Relaxed structures: HfTiV2Ge2

The Ti and Hf atoms of HfTiV2Ge2 were arranged in different patterns on the sites that they share. All patterns used one cell of 12 atoms with 4 of these sites, and the atoms and the lattice relaxed.

HfTiV2Ge2 (I4mm), relaxed in r2SCAN (VASP):
{"group": "I4mm", "cell": {"a": 3.65, "c": 14.178}, "sites": [["Ge", "2a", 0, 0, 0.1898], ["Ge", "2a", 0, 0, 0.452], ["Hf", "2a", 0, 0, 0.9995], ["Ti", "2a", 0, 0, 0.6463], ["V", "4b", 0, 0.5, 0.3203]]}

HfTiV2Ge2 (I4mm), relaxed in PBEsol (Quantum ESPRESSO):
{"group": "I4mm", "cell": {"a": 3.622, "c": 14.095}, "sites": [["Ge", "2a", 0, 0, 0.19], ["Ge", "2a", 0, 0, 0.4517], ["Hf", "2a", 0, 0, 0.9999], ["Ti", "2a", 0, 0, 0.646], ["V", "4b", 0, 0.5, 0.3203]]}

HfTiV2Ge2 (Cmmm), relaxed in PBEsol (Quantum ESPRESSO):
{"group": "Cmmm", "cell": {"a": 5.125, "b": 14.076, "c": 5.126}, "sites": [["Ge", "4i", 0, 0.1335, 0], ["Ge", "4j", 0, 0.3711, 0.5], ["Hf", "4j", 0, 0.1781, 0.5], ["Ti", "4i", 0, 0.3248, 0], ["V", "8o", 0.2488, 0, 0.2467]]}

HfTiV2Ge2 (Cmcm), relaxed in PBEsol (Quantum ESPRESSO):
{"group": "Cmcm", "cell": {"a": 5.124, "b": 14.085, "c": 5.125}, "sites": [["Ge", "4c", 0, 0.1172, 0.25], ["Ge", "4c", 0, 0.3795, 0.25], ["Hf", "4c", 0, 0.428, 0.75], ["Ti", "4c", 0, 0.0744, 0.75], ["V", "8d", 0.25, 0.25, 0]]}
